Relaxed structures: Co4Pd3

Films of Co4Pd3 were cut with (010) or (110) faces. Each has the bulk's composition, and bare surfaces. The in-plane lattice was held at the bulk's, and all atoms relaxed.

The (010) surface of Co4Pd3 (Immm), 8.8 Å film, spin-polarized, relaxed in PBEsol:
35
Lattice="18.8021 0 0 0 2.6222 0 0 0 20.0353" pbc="T T F"
Pd 9.401 1.311 6.307
Pd 1.647 1.311 6.464
Pd 17.155 1.311 6.464
Co 6.467 1.311 6.601
Co 12.336 1.311 6.601
Co 4.148 1.311 6.7
Co 14.654 1.311 6.7
Pd 0 0 8.142
Pd 7.925 0 8.178
Pd 10.877 0 8.178
Co 2.932 0 8.289
Co 5.356 0 8.302
Co 13.446 0 8.302
Co 15.87 0 8.289
Pd 1.499 1.311 10.018
Co 4.11 1.311 10.018
Co 6.579 1.311 10.018
Pd 9.401 1.311 10.018
Co 12.223 1.311 10.018
Co 14.692 1.311 10.018
Pd 17.303 1.311 10.018
Co 2.932 0 11.747
Co 5.356 0 11.734
Co 13.446 0 11.734
Co 15.87 0 11.747
Pd 0 0 11.893
Pd 7.925 0 11.857
Pd 10.877 0 11.857
Co 4.148 1.311 13.335
Co 14.654 1.311 13.335
Co 6.467 1.311 13.434
Co 12.336 1.311 13.434
Pd 1.647 1.311 13.571
Pd 17.155 1.311 13.571
Pd 9.401 1.311 13.728

The (110) surface of Co4Pd3 (Immm), 10.5 Å film, spin-polarized, relaxed in PBEsol:
35
Lattice="4.3875 0 0 -2.1937 9.401 0 0 0 21.4095" pbc="T T F"
Pd 1.6 0 6.353
Pd 3.813 1.589 6.387
Pd 1.619 7.812 6.387
Co 1.691 2.947 6.65
Co -0.475 4.098 6.722
Co 1.719 5.303 6.722
Co -0.503 6.454 6.65
Pd 3.165 0 8.509
Pd 0.965 1.526 8.566
Co 3.178 2.901 8.618
Co 0.984 6.5 8.618
Pd -1.228 7.875 8.566
Co 1.007 4.092 8.672
Co -1.186 5.309 8.672
Pd 0.314 0 10.705
Pd 2.508 1.525 10.705
Co 0.314 2.903 10.705
Co 2.508 4.094 10.705
Co 0.314 5.307 10.705
Co 2.508 6.498 10.705
Pd 0.314 7.876 10.705
Co -0.379 4.092 12.738
Co 1.815 5.309 12.738
Pd -0.337 1.526 12.844
Co 1.838 2.901 12.792
Co -0.356 6.5 12.792
Pd 1.857 7.875 12.844
Pd 1.85 0 12.901
Co 1.103 4.098 14.688
Co -1.091 5.303 14.688
Co 3.325 2.947 14.759
Co 1.131 6.454 14.759
Pd 1.203 1.589 15.022
Pd -0.991 7.812 15.022
Pd 3.416 0 15.057
